Relaxed structures: PtCu3

Biaxial strain was applied to PtCu3 in the (100) plane. Positive strain is tensile. Indices refer to the conventional cell of the ordered crystal (C2/m). On the cubic axes of the simpler crystal in which Cu and Pt aren't told apart, (100) is of the type {111}. The atoms and the rest of the lattice relaxed, so that the only stress is the imposed one.

PtCu3 (C2/m), relaxed in r2SCAN (VASP):
{"group": "C2/m", "cell": {"a": 8.591, "b": 2.732, "c": 4.407, "beta": 102.7}, "sites": [["Cu", "2d", 0, 0.5, 0.5], ["Cu", "4i", 0.2469, 0, 0.742], ["Pt", "2a", 0, 0, 0]]}

PtCu3 (C2/m), -0.75% biaxial strain in the (100) plane, relaxed in r2SCAN (VASP):
{"group": "C2/m", "cell": {"a": 8.645, "b": 2.712, "c": 4.374, "beta": 102.67}, "sites": [["Cu", "2d", 0, 0.5, 0.5], ["Cu", "4i", 0.2468, 0, 0.7425], ["Pt", "2a", 0, 0, 0]]}

PtCu3 (C2/m), -0.75% biaxial strain in the (100) plane, relaxed in PBEsol (VASP):
{"group": "C2/m", "cell": {"a": 8.612, "b": 2.689, "c": 4.358, "beta": 102.61}, "sites": [["Cu", "2d", 0, 0.5, 0.5], ["Cu", "4i", 0.2468, 0, 0.7431], ["Pt", "2a", 0, 0, 0]]}

PtCu3 (C2/m), -1.5% biaxial strain in the (100) plane, relaxed in r2SCAN (VASP):
{"group": "C2/m", "cell": {"a": 8.702, "b": 2.691, "c": 4.341, "beta": 102.72}, "sites": [["Cu", "2d", 0, 0.5, 0.5], ["Cu", "4i", 0.2467, 0, 0.7431], ["Pt", "2a", 0, 0, 0]]}

PtCu3 (C2/m), -1.5% biaxial strain in the (100) plane, relaxed in PBEsol (VASP):
{"group": "C2/m", "cell": {"a": 8.666, "b": 2.669, "c": 4.325, "beta": 102.63}, "sites": [["Cu", "2d", 0, 0.5, 0.5], ["Cu", "4i", 0.2467, 0, 0.7436], ["Pt", "2a", 0, 0, 0]]}

PtCu3 (C2/m), -2.25% biaxial strain in the (100) plane, relaxed in r2SCAN (VASP):
{"group": "C2/m", "cell": {"a": 8.76, "b": 2.671, "c": 4.308, "beta": 102.84}, "sites": [["Cu", "2d", 0, 0.5, 0.5], ["Cu", "4i", 0.2465, 0, 0.7436], ["Pt", "2a", 0, 0, 0]]}

PtCu3 (C2/m), -2.25% biaxial strain in the (100) plane, relaxed in PBEsol (VASP):
{"group": "C2/m", "cell": {"a": 8.722, "b": 2.649, "c": 4.292, "beta": 102.71}, "sites": [["Cu", "2d", 0, 0.5, 0.5], ["Cu", "4i", 0.2465, 0, 0.744], ["Pt", "2a", 0, 0, 0]]}

PtCu3 (C2/m), -2.25% biaxial strain in the (100) plane, other dimensions held, relaxed in r2SCAN (VASP):
{"group": "C2/m", "cell": {"a": 8.582, "b": 2.671, "c": 4.308, "beta": 102.42}, "sites": [["Cu", "2d", 0, 0.5, 0.5], ["Cu", "4i", 0.2465, 0, 0.742], ["Pt", "2a", 0, 0, 0]]}

PtCu3 (C2/m), -2.25% biaxial strain in the (100) plane, other dimensions held, relaxed in PBEsol (VASP):
{"group": "C2/m", "cell": {"a": 8.549, "b": 2.649, "c": 4.292, "beta": 102.34}, "sites": [["Cu", "2d", 0, 0.5, 0.5], ["Cu", "4i", 0.2465, 0, 0.7426], ["Pt", "2a", 0, 0, 0]]}
